CoIr3Ge4 (Pm)

This crystal was modelled from CoGe (Pnma) by replacing 75% of the Co by Ir in an ordered pattern.

Method
The geometry is from r2SCAN (500 eV cutoff) under symmetry constraints. Values from the hybrid HSE06, PBEsol and the machine-learned potential PET-OMat-S follow a separate relaxation.

Computing times, on virtual CPUs of a shared AMD EPYC server
Method | k-points | One run
r2SCAN | 7×12×6 | 3.7 min on 1 CPU
PBEsol | 7×12×6 | 2 min on 1 CPU
r2SCAN (second run) | 7×12×6 | 2.2 min on 1 CPU
HSE06 | 6×10×5 | 4.4 min on 6 CPUs
PET-OMat-S | n/a | under 1 s on 1 CPU
One run is the wall time to compute the 8-atom cell from scratch, at fixed geometry with those k-points, plus any analysis of its bands, orbitals and charges, which differs between methods.

The properties listed below are for a state with no moment on Co. HSE06 tends to make a metal's bands too wide and its moments too large, so a GGA is often nearer to measurement. The density of states is a broadened average over interpolated bands, and can be 20% or more from the value at the Fermi level itself.

Structure
The crystal is monoclinic (Pm). Its primitive cell in POSCAR format:
CoIr3Ge4
1.0
-0.0029 5.4945 0
0 0 3.5063
6.2342 -0.0032 0
Ir Co Ge
3 1 4
Direct
0.5036 0.25 0.7097
0.4982 0.75 0.2967
0.9968 0.75 0.204
0.0011 0.25 0.7855
0.6983 0.25 0.0708
0.2973 0.75 0.9176
0.8157 0.75 0.5859
0.189 0.25 0.4298

Stability
At 0 K, r2SCAN finds no imaginary vibration at the zone centre. Its r2SCAN energy of mixing from CoGe and IrGe in the Pnma structure is +6 meV/atom.

Properties
Property | r2SCAN | HSE06 | PBEsol | PET-OMat-S
Formation energy (eV/atom) | −0.258 | −0.324 | −0.309 | −0.287
Volume per atom (Å³) | 15.01 | 14.56 | 14.80 | 15.43
Bulk modulus (GPa) | n/a | n/a | 182 | 166
Density of states within 0.4 eV of E_F (states/eV per atom) | 0.57 | 0.25 | 0.62 | n/a
Shear modulus (GPa) | n/a | n/a | 60 | 68
Debye temperature from elasticity (K) | n/a | n/a | 294 | 313

It has no band gap in r2SCAN, and the states at the Fermi level are mainly Ir d, Co d and Ge p. It has none in HSE06 either.